TaW2MoSe8 (P3m1)

The starting structure is that of WSe2 (P6_3/mmc), with 1/4 of the W replaced by Ta and 1/4 of the W replaced by Mo in one ordered arrangement.

We optimised the atoms and lattice with plane-wave PBE+D3(BJ) in VASP, keeping the symmetry.

Computing times, on virtual CPUs of a shared server
Method | k-points | One run
PBE+D3(BJ) (VASP) | 10×10×1 | 4.9 min on 2 CPUs
r2SCAN+rVV10 (VASP) | 10×10×1 | 28 min on 6 CPUs
One run is the wall time to compute the 12-atom cell from scratch, at fixed geometry with those k-points, plus any analysis of its bands, orbitals and charges, which differs between methods.

The density of states is a broadened average over interpolated bands, and can be 20% or more from the value at the Fermi level itself.

Method | Formation energy (eV/atom) | Density of states within 0.4 eV of E_F (states/eV per atom)
PBE+D3(BJ) | −0.638 | 0.20

The crystal is trigonal (P3m1). Its primitive cell in POSCAR format:
TaW2MoSe8
1.0
3.3173 0 0
-1.6587 2.8729 0
0 0 25.4227
Se Mo Ta W
8 1 1 2
Direct
0.6667 0.3333 0.4411
0 0 0.1911
0.6667 0.3333 0.3096
0 0 0.0596
0.6667 0.3333 0.9422
0 0 0.69
0.6667 0.3333 0.807
0 0 0.5593
0.6667 0.3333 0.6246
0 0 0.8746
0 0 0.3754
0.6667 0.3333 0.1254